Relaxed structures: Nb2Ti3N5

A uniaxial stress strained Nb2Ti3N5 along [100]. Positive strain is tensile. Indices refer to the conventional cell of the ordered crystal (I4/mmm). On the cubic axes of the simpler crystal in which Ti and Nb aren't told apart, [100] is of the type <110>. The atoms and the rest of the lattice relaxed, so that the only stress is the imposed one.

Nb2Ti3N5 (I4/mmm), relaxed in LDA (VASP):
{"group": "I4/mmm", "cell": {"a": 3.012, "c": 21.268}, "sites": [["N", "2b", 0, 0, 0.5], ["N", "4e", 0, 0, 0.1004], ["N", "4e", 0, 0, 0.298], ["Nb", "4e", 0, 0, 0.3991], ["Ti", "2a", 0, 0, 0], ["Ti", "4e", 0, 0, 0.2015]]}

Nb2Ti3N5 (I4/mmm), +1% uniaxial strain along [100], relaxed in r2SCAN (VASP):
{"group": "Immm", "cell": {"a": 3.041, "b": 3.084, "c": 21.542}, "sites": [["N", "2c", 0, 0, 0.5], ["N", "4i", 0, 0, 0.1003], ["N", "4i", 0, 0, 0.2979], ["Nb", "4i", 0, 0, 0.3991], ["Ti", "2a", 0, 0, 0], ["Ti", "4i", 0, 0, 0.2012]]}

Nb2Ti3N5 (I4/mmm), +1% uniaxial strain along [100], relaxed in PBEsol (Quantum ESPRESSO):
{"group": "Immm", "cell": {"a": 3.017, "b": 3.06, "c": 21.375}, "sites": [["N", "2c", 0, 0, 0.5], ["N", "4i", 0, 0, 0.1003], ["N", "4i", 0, 0, 0.2979], ["Nb", "4i", 0, 0, 0.3991], ["Ti", "2a", 0, 0, 0], ["Ti", "4i", 0, 0, 0.2013]]}

Nb2Ti3N5 (I4/mmm), +1% uniaxial strain along [100], relaxed in LDA (SIESTA):
{"group": "Immm", "cell": {"a": 3.006, "b": 3.049, "c": 21.3}, "sites": [["N", "2d", 0, 0.5, 0], ["N", "4j", 0, 0.5, 0.2021], ["N", "4j", 0, 0.5, 0.3996], ["Nb", "4j", 0, 0.5, 0.1009], ["Ti", "2b", 0, 0.5, 0.5], ["Ti", "4j", 0, 0.5, 0.2986]]}

Nb2Ti3N5 (I4/mmm), +2% uniaxial strain along [100], relaxed in r2SCAN (VASP):
{"group": "Immm", "cell": {"a": 3.03, "b": 3.114, "c": 21.51}, "sites": [["N", "2c", 0, 0, 0.5], ["N", "4i", 0, 0, 0.1003], ["N", "4i", 0, 0, 0.2979], ["Nb", "4i", 0, 0, 0.3991], ["Ti", "2a", 0, 0, 0], ["Ti", "4i", 0, 0, 0.2013]]}

Nb2Ti3N5 (I4/mmm), +2% uniaxial strain along [100], relaxed in PBEsol (Quantum ESPRESSO):
{"group": "Immm", "cell": {"a": 3.005, "b": 3.09, "c": 21.347}, "sites": [["N", "2d", 0, 0.5, 0], ["N", "4j", 0, 0.5, 0.2021], ["N", "4j", 0, 0.5, 0.3996], ["Nb", "4j", 0, 0.5, 0.1009], ["Ti", "2b", 0, 0.5, 0.5], ["Ti", "4j", 0, 0.5, 0.2986]]}

Nb2Ti3N5 (I4/mmm), +2% uniaxial strain along [100], relaxed in LDA (SIESTA):
{"group": "Immm", "cell": {"a": 2.993, "b": 3.079, "c": 21.272}, "sites": [["N", "2c", 0, 0, 0.5], ["N", "4i", 0, 0, 0.1004], ["N", "4i", 0, 0, 0.2979], ["Nb", "4i", 0, 0, 0.3991], ["Ti", "2a", 0, 0, 0], ["Ti", "4i", 0, 0, 0.2014]]}

Nb2Ti3N5 (I4/mmm), +3% uniaxial strain along [100], relaxed in r2SCAN (VASP):
{"group": "Immm", "cell": {"a": 3.017, "b": 3.145, "c": 21.475}, "sites": [["N", "2d", 0, 0.5, 0], ["N", "4j", 0, 0.5, 0.202], ["N", "4j", 0, 0.5, 0.3997], ["Nb", "4j", 0, 0.5, 0.1008], ["Ti", "2b", 0, 0.5, 0.5], ["Ti", "4j", 0, 0.5, 0.2987]]}

Nb2Ti3N5 (I4/mmm), +3% uniaxial strain along [100], relaxed in PBEsol (Quantum ESPRESSO):
{"group": "Immm", "cell": {"a": 2.991, "b": 3.121, "c": 21.317}, "sites": [["N", "2d", 0, 0.5, 0], ["N", "4j", 0, 0.5, 0.2021], ["N", "4j", 0, 0.5, 0.3996], ["Nb", "4j", 0, 0.5, 0.1008], ["Ti", "2b", 0, 0.5, 0.5], ["Ti", "4j", 0, 0.5, 0.2986]]}

Nb2Ti3N5 (I4/mmm), +3% uniaxial strain along [100], relaxed in LDA (VASP):
{"group": "Immm", "cell": {"a": 2.973, "b": 3.102, "c": 21.19}, "sites": [["N", "2d", 0, 0.5, 0], ["N", "4j", 0, 0.5, 0.202], ["N", "4j", 0, 0.5, 0.3995], ["Nb", "4j", 0, 0.5, 0.1008], ["Ti", "2b", 0, 0.5, 0.5], ["Ti", "4j", 0, 0.5, 0.2984]]}

Nb2Ti3N5 (I4/mmm), +3% uniaxial strain along [100], other dimensions held, relaxed in r2SCAN (VASP):
{"group": "Immm", "cell": {"a": 3.053, "b": 3.145, "c": 21.571}, "sites": [["N", "2d", 0, 0.5, 0], ["N", "4j", 0, 0.5, 0.202], ["N", "4j", 0, 0.5, 0.3996], ["Nb", "4j", 0, 0.5, 0.1008], ["Ti", "2b", 0, 0.5, 0.5], ["Ti", "4j", 0, 0.5, 0.2986]]}

Nb2Ti3N5 (I4/mmm), +3% uniaxial strain along [100], other dimensions held, relaxed in PBEsol (Quantum ESPRESSO):
{"group": "Immm", "cell": {"a": 3.03, "b": 3.121, "c": 21.399}, "sites": [["N", "2d", 0, 0.5, 0], ["N", "4j", 0, 0.5, 0.202], ["N", "4j", 0, 0.5, 0.3996], ["Nb", "4j", 0, 0.5, 0.1008], ["Ti", "2b", 0, 0.5, 0.5], ["Ti", "4j", 0, 0.5, 0.2985]]}

Nb2Ti3N5 (I4/mmm), +3% uniaxial strain along [100], other dimensions held, relaxed in LDA (SIESTA):
{"group": "Immm", "cell": {"a": 3.019, "b": 3.109, "c": 21.326}, "sites": [["N", "2d", 0, 0.5, 0], ["N", "4j", 0, 0.5, 0.202], ["N", "4j", 0, 0.5, 0.3996], ["Nb", "4j", 0, 0.5, 0.1008], ["Ti", "2b", 0, 0.5, 0.5], ["Ti", "4j", 0, 0.5, 0.2984]]}
